Relaxed structures: La2RuIrP2O2

One point defect at a time was put into La2RuIrP2O2: O vacancy (site 2 of 2); Ir vacancy; Ru-on-Ir antisite. The perfect cell has 32 atoms. Its lattice was held, and the atoms relaxed.

La2RuIrP2O2 (P-4m2), relaxed in r2SCAN+rVV10:
{"group": "P-4m2", "cell": {"a": 4.018, "c": 8.506}, "sites": [["Ir", "1b", 0.5, 0.5, 0], ["La", "2g", 0, 0.5, 0.3544], ["O", "1c", 0.5, 0.5, 0.5], ["O", "1d", 0, 0, 0.5], ["P", "2g", 0, 0.5, 0.8592], ["Ru", "1a", 0, 0, 0]]}

A neutral O vacancy (site 2 of 2) in La2RuIrP2O2 (P-4m2), 32-atom cell, relaxed in r2SCAN:
{"group": "I-4m2", "cell": {"a": 8.056, "c": 17.145}, "sites": [["Ir", "8h", 0.2495, 0.2505, 0.25], ["La", "8i", 0, 0.2521, 0.4277], ["La", "8i", 0, 0.2628, 0.9204], ["O", "2b", 0, 0, 0.5], ["O", "4f", 0, 0.5, 0.5015], ["O", "8g", 0.241, 0.241, 0], ["P", "8i", 0, 0.2482, 0.1793], ["P", "8i", 0, 0.2501, 0.6798], ["Ru", "2c", 0, 0.5, 0.25], ["Ru", "2d", 0, 0.5, 0.75], ["Ru", "4e", 0, 0, 0.2511]]}

A neutral O vacancy (site 2 of 2) in La2RuIrP2O2 (P-4m2), 32-atom cell, relaxed in PBEsol:
{"group": "I-4m2", "cell": {"a": 8.004, "c": 16.858}, "sites": [["Ir", "8h", 0.2494, 0.2506, 0.25], ["La", "8i", 0, 0.2517, 0.4273], ["La", "8i", 0, 0.2627, 0.9202], ["O", "2b", 0, 0, 0.5], ["O", "4f", 0, 0.5, 0.5012], ["O", "8g", 0.2415, 0.2415, 0], ["P", "8i", 0, 0.2479, 0.1775], ["P", "8i", 0, 0.2502, 0.6781], ["Ru", "2c", 0, 0.5, 0.25], ["Ru", "2d", 0, 0.5, 0.75], ["Ru", "4e", 0, 0, 0.2513]]}

A neutral O vacancy (site 2 of 2) in La2RuIrP2O2 (P-4m2), 32-atom cell, relaxed in r2SCAN+rVV10:
{"group": "I-4m2", "cell": {"a": 8.037, "c": 17.013}, "sites": [["Ir", "8h", 0.2495, 0.2505, 0.25], ["La", "8i", 0, 0.2519, 0.4273], ["La", "8i", 0, 0.2622, 0.9204], ["O", "2b", 0, 0, 0.5], ["O", "4f", 0, 0.5, 0.5014], ["O", "8g", 0.2413, 0.2413, 0], ["P", "8i", 0, 0.2481, 0.1785], ["P", "8i", 0, 0.25, 0.6792], ["Ru", "2c", 0, 0.5, 0.25], ["Ru", "2d", 0, 0.5, 0.75], ["Ru", "4e", 0, 0, 0.2511]]}

A neutral Ir vacancy in La2RuIrP2O2 (P-4m2), 32-atom cell, relaxed in r2SCAN:
{"group": "I-4m2", "cell": {"a": 8.056, "c": 17.145}, "sites": [["Ir", "2b", 0, 0, 0.5], ["Ir", "4f", 0, 0.5, 0.0037], ["La", "8i", 0, 0.2495, 0.3224], ["La", "8i", 0, 0.2499, 0.8232], ["O", "2c", 0, 0.5, 0.25], ["O", "2d", 0, 0.5, 0.75], ["O", "4e", 0, 0, 0.2495], ["O", "8h", 0.2497, 0.2503, 0.25], ["P", "8i", 0, 0.2392, 0.0624], ["P", "8i", 0, 0.2496, 0.5696], ["Ru", "8g", 0.2486, 0.2486, 0.5]]}

A neutral Ir vacancy in La2RuIrP2O2 (P-4m2), 32-atom cell, relaxed in PBEsol:
{"group": "I-4m2", "cell": {"a": 8.004, "c": 16.858}, "sites": [["Ir", "2c", 0, 0.5, 0.25], ["Ir", "4e", 0, 0, 0.2459], ["La", "8i", 0, 0.2501, 0.5736], ["La", "8i", 0, 0.2506, 0.0729], ["O", "2a", 0, 0, 0], ["O", "2b", 0, 0, 0.5], ["O", "4f", 0, 0.5, 0.5005], ["O", "8g", 0.2496, 0.2496, 0], ["P", "8i", 0, 0.2501, 0.3213], ["P", "8i", 0, 0.2631, 0.8131], ["Ru", "8h", 0.2482, 0.2518, 0.25]]}

A neutral Ir vacancy in La2RuIrP2O2 (P-4m2), 32-atom cell, relaxed in r2SCAN+rVV10:
{"group": "I-4m2", "cell": {"a": 8.037, "c": 17.013}, "sites": [["Ir", "2b", 0, 0, 0.5], ["Ir", "4f", 0, 0.5, 0.0039], ["La", "8i", 0, 0.2496, 0.3229], ["La", "8i", 0, 0.2498, 0.8236], ["O", "2c", 0, 0.5, 0.25], ["O", "2d", 0, 0.5, 0.75], ["O", "4e", 0, 0, 0.2496], ["O", "8h", 0.2496, 0.2504, 0.25], ["P", "8i", 0, 0.2385, 0.0629], ["P", "8i", 0, 0.2498, 0.5702], ["Ru", "8g", 0.2485, 0.2485, 0.5]]}

A neutral Ru-on-Ir antisite in La2RuIrP2O2 (P-4m2), 32-atom cell, relaxed in r2SCAN:
{"group": "I-4m2", "cell": {"a": 8.056, "c": 17.145}, "sites": [["Ir", "2b", 0, 0, 0.5], ["Ir", "4f", 0, 0.5, 0.0002], ["La", "8i", 0, 0.2495, 0.8222], ["La", "8i", 0, 0.2506, 0.3227], ["O", "2c", 0, 0.5, 0.25], ["O", "2d", 0, 0.5, 0.75], ["O", "4e", 0, 0, 0.2505], ["O", "8h", 0.2498, 0.2502, 0.25], ["P", "8i", 0, 0.2466, 0.0686], ["P", "8i", 0, 0.2501, 0.5692], ["Ru", "2a", 0, 0, 0], ["Ru", "8g", 0.2492, 0.2492, 0.5]]}

A neutral Ru-on-Ir antisite in La2RuIrP2O2 (P-4m2), 32-atom cell, relaxed in PBEsol:
{"group": "I-4m2", "cell": {"a": 8.004, "c": 16.858}, "sites": [["Ir", "2b", 0, 0, 0.5], ["Ir", "4f", 0, 0.5, 0.0001], ["La", "8i", 0, 0.2495, 0.8227], ["La", "8i", 0, 0.2506, 0.3231], ["O", "2c", 0, 0.5, 0.25], ["O", "2d", 0, 0.5, 0.75], ["O", "4e", 0, 0, 0.2505], ["O", "8h", 0.2498, 0.2502, 0.25], ["P", "8i", 0, 0.2467, 0.0703], ["P", "8i", 0, 0.2501, 0.5711], ["Ru", "2a", 0, 0, 0], ["Ru", "8g", 0.2492, 0.2492, 0.5]]}

A neutral Ru-on-Ir antisite in La2RuIrP2O2 (P-4m2), 32-atom cell, relaxed in r2SCAN+rVV10:
{"group": "I-4m2", "cell": {"a": 8.037, "c": 17.013}, "sites": [["Ir", "2b", 0, 0, 0.5], ["Ir", "4f", 0, 0.5, 0.0002], ["La", "8i", 0, 0.2496, 0.8226], ["La", "8i", 0, 0.2506, 0.3231], ["O", "2c", 0, 0.5, 0.25], ["O", "2d", 0, 0.5, 0.75], ["O", "4e", 0, 0, 0.2505], ["O", "8h", 0.2498, 0.2502, 0.25], ["P", "8i", 0, 0.2467, 0.0693], ["P", "8i", 0, 0.2501, 0.57], ["Ru", "2a", 0, 0, 0], ["Ru", "8g", 0.2492, 0.2492, 0.5]]}
